Relaxed structures: MgZn2Te3

Films of MgZn2Te3 with (010) faces were cut to different thicknesses. Each has the bulk's composition, and bare surfaces. Indices refer to the conventional cell of the ordered crystal (Cc). On the cubic axes of the simpler crystal in which Mg and Zn aren't told apart, (010) is of the type {110}. The in-plane lattice was held at the bulk's, and all atoms relaxed.

The (010) surface of MgZn2Te3 (Cc), 6.6 Å film, relaxed in HSE06:
12
Lattice="7.6413 -0.004 0 -2.5289 7.2233 0 0 0 17.4288" pbc="T T F"
Te 2.615 0.95 6.375
Te 5.08 4.431 6.374
Zn 2.759 3.461 6.975
Mg -2.355 7.095 6.951
Te 1.088 4.652 8.605
Zn 3.607 0.147 8.715
Zn 6.163 3.757 8.714
Te 6.173 1.039 8.824
Mg 2.73 3.481 10.478
Zn -2.326 7.075 10.454
Te 2.524 0.821 11.055
Te 5.171 4.559 11.054

The (010) surface of MgZn2Te3 (Cc), 6.6 Å film, relaxed in PBEsol:
12
Lattice="7.5555 -0.0005 0 -2.4972 7.1548 0 0 0 17.4288" pbc="T T F"
Te 2.611 0.947 6.387
Te 5.03 4.366 6.383
Zn 2.728 3.431 7.007
Mg -2.31 7.014 7.018
Te 1.051 4.63 8.573
Zn 3.549 0.16 8.716
Zn 6.078 3.737 8.713
Te 6.078 1.052 8.856
Mg 2.716 3.437 10.411
Zn -2.299 7.009 10.422
Te 2.501 0.789 11.046
Te 5.14 4.524 11.042

The (010) surface of MgZn2Te3 (Cc), 6.6 Å film, relaxed in r2SCAN:
12
Lattice="7.6064 0.0002 0 -2.5133 7.2052 0 0 0 17.4288" pbc="T T F"
Te 2.611 0.954 6.381
Te 5.058 4.415 6.378
Zn 2.754 3.45 6.994
Mg -2.341 7.075 6.964
Te 1.079 4.648 8.593
Zn 3.585 0.153 8.715
Zn 6.132 3.756 8.714
Te 6.139 1.046 8.836
Zn -2.306 7.052 10.435
Mg 2.719 3.473 10.465
Te 5.157 4.557 11.048
Te 2.512 0.812 11.051

The (010) surface of MgZn2Te3 (Cc), 13.2 Å film, relaxed in HSE06:
24
Lattice="7.6413 -0.004 0 -2.5289 7.2233 0 0 0 24.0126" pbc="T T F"
Te 2.662 0.915 6.336
Te 5.119 4.399 6.281
Zn 2.851 3.402 7.032
Mg -2.247 7.008 7.044
Zn 6.279 3.667 8.53
Zn 3.728 0.067 8.592
Te 1.166 4.592 8.63
Te 6.241 0.998 8.829
Te 5.089 4.61 10.767
Te 2.473 0.867 10.853
Mg 2.475 3.668 10.929
Zn 7.561 0.048 10.967
Zn 3.74 0.05 13.046
Mg 6.295 3.666 13.084
Te 6.293 0.865 13.159
Te 1.269 4.612 13.246
Te 2.42 1 15.184
Zn 7.549 0.065 15.42
Te 4.987 4.59 15.383
Zn 2.459 3.669 15.482
Zn -0.969 3.404 16.981
Mg 1.574 7.006 16.969
Te 6.483 0.913 17.677
Te 1.299 4.401 17.731

The (010) surface of MgZn2Te3 (Cc), 13.2 Å film, relaxed in PBEsol:
24
Lattice="7.5555 -0.0005 0 -2.4972 7.1548 0 0 0 24.0126" pbc="T T F"
Te 5.068 4.337 6.311
Te 2.657 0.91 6.38
Zn 2.831 3.366 7.105
Mg -2.191 6.915 7.157
Zn 6.202 3.639 8.547
Zn 3.68 0.074 8.625
Te 1.14 4.561 8.645
Te 6.151 1.009 8.891
Te 5.04 4.588 10.752
Te 2.439 0.847 10.858
Mg 2.44 3.639 10.939
Zn 7.47 0.058 10.983
Zn 3.692 0.058 13.029
Mg 6.217 3.639 13.073
Te 6.217 0.847 13.155
Te 1.262 4.588 13.261
Te 2.374 1.009 15.122
Zn 7.457 0.073 15.388
Te 4.918 4.561 15.367
Zn 2.425 3.639 15.465
Zn -0.947 3.366 16.908
Mg 1.587 6.915 16.856
Te 6.435 0.91 17.632
Te 1.29 4.337 17.702

The (010) surface of MgZn2Te3 (Cc), 13.2 Å film, relaxed in r2SCAN:
24
Lattice="7.6064 0.0002 0 -2.5133 7.2052 0 0 0 24.0126" pbc="T T F"
Te 5.099 4.382 6.293
Te 2.661 0.917 6.354
Zn 2.849 3.389 7.057
Mg -2.231 6.986 7.065
Zn 6.248 3.665 8.539
Zn 3.707 0.071 8.607
Te 1.16 4.585 8.624
Te 6.206 1.006 8.846
Te 5.072 4.609 10.766
Te 2.46 0.86 10.859
Mg 2.462 3.662 10.925
Zn 7.524 0.053 10.968
Zn 3.721 0.052 13.045
Mg 6.265 3.662 13.087
Te 6.263 0.861 13.153
Te 1.269 4.609 13.247
Te 2.403 1.006 15.167
Zn 7.511 0.071 15.405
Te 4.963 4.586 15.389
Zn 2.445 3.665 15.473
Mg 1.573 6.986 16.948
Zn -0.954 3.389 16.956
Te 6.464 0.917 17.659
Te 1.296 4.382 17.72

The (010) surface of MgZn2Te3 (Cc), 19.8 Å film, relaxed in HSE06:
36
Lattice="7.6413 -0.004 0 -2.5289 7.2233 0 0 0 30.5965" pbc="T T F"
Te 2.692 0.895 6.313
Te 5.148 4.377 6.257
Zn 2.875 3.385 6.996
Mg -2.223 6.99 6.999
Zn 6.302 3.65 8.513
Zn 3.75 0.051 8.576
Te 1.189 4.576 8.589
Te 6.266 0.978 8.782
Te 2.502 0.845 10.843
Te 5.121 4.587 10.756
Zn 7.591 0.026 10.907
Mg 2.505 3.644 10.875
Zn 3.765 0.031 13.058
Te 6.308 0.858 13.082
Mg 6.316 3.651 13.099
Te 1.284 4.598 13.176
Te 2.461 0.967 15.201
Zn 7.594 0.029 15.26
Zn 2.509 3.642 15.336
Te 5.017 4.577 15.396
Te 6.369 0.984 17.42
Mg 3.76 0.042 17.498
Zn 6.321 3.64 17.539
Te 1.223 4.472 17.514
Mg 7.59 0.03 19.722
Zn 2.506 3.64 19.689
Te 2.565 0.977 19.84
Te 5.058 4.454 19.753
Te 1.181 4.592 21.814
Te 6.274 0.962 22.007
Zn 6.307 3.66 22.021
Zn 3.746 0.041 22.084
Mg 2.862 3.376 23.597
Zn -2.21 6.998 23.601
Te 2.592 0.767 24.34
Te 5.248 4.505 24.284

The (010) surface of MgZn2Te3 (Cc), 19.8 Å film, relaxed in PBEsol:
36
Lattice="7.5555 -0.0005 0 -2.4972 7.1548 0 0 0 30.5965" pbc="T T F"
Te 5.098 4.312 6.316
Te 2.689 0.889 6.391
Zn 2.855 3.349 7.097
Mg -2.167 6.897 7.138
Zn 3.702 0.057 8.645
Zn 6.225 3.622 8.561
Te 1.163 4.545 8.632
Te 6.179 0.989 8.871
Te 5.073 4.562 10.773
Zn 7.501 0.035 10.95
Te 2.471 0.822 10.885
Mg 2.472 3.612 10.908
Zn 3.722 0.034 13.075
Te 6.234 0.84 13.103
Mg 6.238 3.624 13.121
Te 1.279 4.568 13.213
Te 2.424 0.969 15.18
Zn 7.508 0.032 15.255
Zn 2.482 3.609 15.342
Te 4.953 4.546 15.416
Te 6.305 0.99 17.383
Mg 3.709 0.047 17.476
Zn 6.251 3.611 17.522
Te 1.208 4.417 17.493
Zn 2.475 3.613 19.647
Mg 7.498 0.034 19.688
Te 5 4.399 19.712
Te 2.544 0.985 19.823
Te 1.152 4.566 21.726
Zn 3.696 0.045 22.035
Te 6.189 0.967 21.964
Zn 6.231 3.635 21.952
Mg 2.86 3.319 23.459
Zn -2.171 6.926 23.499
Te 5.218 4.466 24.206
Te 2.569 0.735 24.281

The (010) surface of MgZn2Te3 (Cc), 19.8 Å film, relaxed in r2SCAN:
36
Lattice="7.6064 0.0002 0 -2.5133 7.2052 0 0 0 30.5965" pbc="T T F"
Te 2.69 0.897 6.339
Te 5.128 4.36 6.277
Zn 2.874 3.371 7.031
Mg -2.206 6.968 7.03
Zn 6.272 3.648 8.531
Zn 3.73 0.054 8.6
Te 1.184 4.569 8.594
Te 6.232 0.986 8.808
Te 5.103 4.586 10.763
Zn 7.554 0.03 10.917
Te 2.489 0.838 10.858
Mg 2.492 3.637 10.883
Zn 3.748 0.032 13.063
Te 6.279 0.853 13.086
Mg 6.288 3.647 13.109
Te 1.285 4.594 13.19
Te 2.446 0.971 15.191
Zn 7.558 0.033 15.256
Zn 2.498 3.635 15.34
Te 4.993 4.574 15.406
Te 6.345 0.991 17.406
Mg 3.741 0.044 17.487
Zn 6.294 3.635 17.534
Te 1.219 4.456 17.51
Mg 7.552 0.035 19.714
Zn 2.494 3.633 19.679
Te 5.036 4.441 19.739
Te 2.557 0.983 19.833
Te 1.172 4.589 21.788
Te 6.244 0.966 22.002
Zn 6.276 3.656 21.997
Zn 3.725 0.045 22.066
Mg 2.853 3.365 23.567
Zn -2.186 6.973 23.565
Te 2.581 0.757 24.319
Te 5.236 4.5 24.257
